Computed properties of UCoP2 (I4/mmm)

This crystal was built from UCuP2 (I4/mmm) by replacing Cu by Co.

Method
Our DFT code relaxed the cell in PBEsol, with our DFT code's soft PAW datasets, plane waves to 420 eV, Gaussian smearing of 0.1 eV. That geometry also served for the hybrid HSE06 (our DFT code).

Computing times, on virtual CPUs of a shared AMD EPYC server
Method | k-points | One run
PBEsol (our DFT code) | 10×10×10 | 1.9 min on 2 CPUs
r2SCAN (VASP) | 10×10×10 | not given
HSE06 (our DFT code) | 8×8×8 | 3.2 min on 16 CPUs
HISS (our DFT code) | 8×8×8 | 19 min on 16 CPUs
One run is the wall time to compute the 8-atom cell from scratch, at fixed geometry with those k-points, plus any analysis of its bands, orbitals and charges, which differs between methods.

The formation energy's elemental references include orthorhombic P. In compounds of U, Np and Pu the orbital moment opposes the spin and is usually the larger, so a spin moment doesn't compare with a measured moment. Several 5f metals to which DFT gives moments, such as δ-Pu and UAl2, really have no magnetic order. Spin-orbit coupling is strong in a 5f shell, and a method leaves it out unless its name or settings say otherwise. PBEsol: Without a Hubbard U, the 5f levels lie too near the Fermi level, and PBEsol's volumes for magnetic 5f compounds are typically 4 to 5% below the measured ones. HSE06: A partly filled 5f shell can settle in one of several states, which need not be the lowest, nor the same in every cell. HSE06 tends to make a metal's bands too wide and its moments too large, so a GGA is often nearer to measurement. The spins were started parallel, and another order may lie lower.

Structure
The crystal is tetragonal (I4/mmm). Its primitive cell in POSCAR format:
UCoP2
1.0
0 -3.7244 0
-3.7244 0 0
1.8622 -1.8622 -8.6641
P Co U
4 2 2
Direct
0 0.5 0
0.5 0 0
0.6776 0.3224 0.6448
0.3224 0.6776 0.3552
0.75 0.75 0.5
0.25 0.25 0.5
0.8853 0.1147 0.2294
0.1147 0.8853 0.7706

Stability
At 0 K, the machine-learned potential PET-OMat-S finds no imaginary vibration in a supercell of 32 atoms.

Properties
Formation energy (eV/atom): PBEsol gives −0.855
Spin moment per atom (μB): PBEsol gives 0.39, HSE06 gives 0.65
Volume per atom (Å³): PBEsol gives 15.02
Bulk modulus (GPa): PBEsol gives 146

It has no band gap in PBEsol, and the states at the Fermi level are mainly U f. It has none in HSE06 or HISS either. LDA in our DFT code disagrees on the spin moment per atom, giving 0.20 μB. The hybrid HISS in our DFT code disagrees on the spin moment per atom, giving 0.84 μB.